Ag6InSn (Cmmm)

Ag6InSn was built from Ag3In (I4/mmm) by making a 1 + 1 superlattice of In and Sn (110) planes.

How was it computed?
r2SCAN: meta-GGA DFT (VASP), gave the structure
PBEsol: plane-wave DFT (VASP), relaxed for itself
PET-OMat-S: machine-learned potential, relaxed for itself

Computing times, on virtual CPUs of a shared AMD EPYC server
Method | k-points | One run
r2SCAN (VASP) | 8×8×7 | not given
r2SCAN (GPAW) | 8×8×7 | 7 min on 8 CPUs
PBEsol (VASP) | 8×8×7 | not given
mBEEF (VASP) | 8×8×7 | not given
PET-OMat-S | n/a | under 1 s on 1 CPU
One run is the wall time to compute the 8-atom cell from scratch, at fixed geometry with those k-points, plus any analysis of its bands, orbitals and charges, which differs between methods.

The density of states is a broadened average over interpolated bands, and can be 20% or more from the value at the Fermi level itself.

Where are the atoms?
data_Ag6InSn
_symmetry_space_group_name_H-M 'Cmmm'
_symmetry_Int_Tables_number 65
_cell_length_a 5.978
_cell_length_b 8.343
_cell_length_c 5.971
_cell_angle_alpha 90
_cell_angle_beta 90
_cell_angle_gamma 90
loop_
_atom_site_label
_atom_site_fract_x
_atom_site_fract_y
_atom_site_fract_z
Ag1 0 0 0
Ag2 0 0.5 0.5
Ag3 0.25 0.25 0.252
Sn1 0 0.5 0
In1 0 0 0.5

What does the calculation predict?
Property | r2SCAN | PBEsol | PET-OMat-S
Formation energy (eV/atom) | −0.003 | −0.047 | −0.029
Volume per atom (Å³) | 18.61 | 17.94 | 19.25
Density of states within 0.4 eV of E_F (states/eV per atom) | 0.26 | 0.26 | n/a

It has no band gap in r2SCAN.

What is known of its stability?
At 0 K, PET-OMat-S finds almost no stiffness against one strain.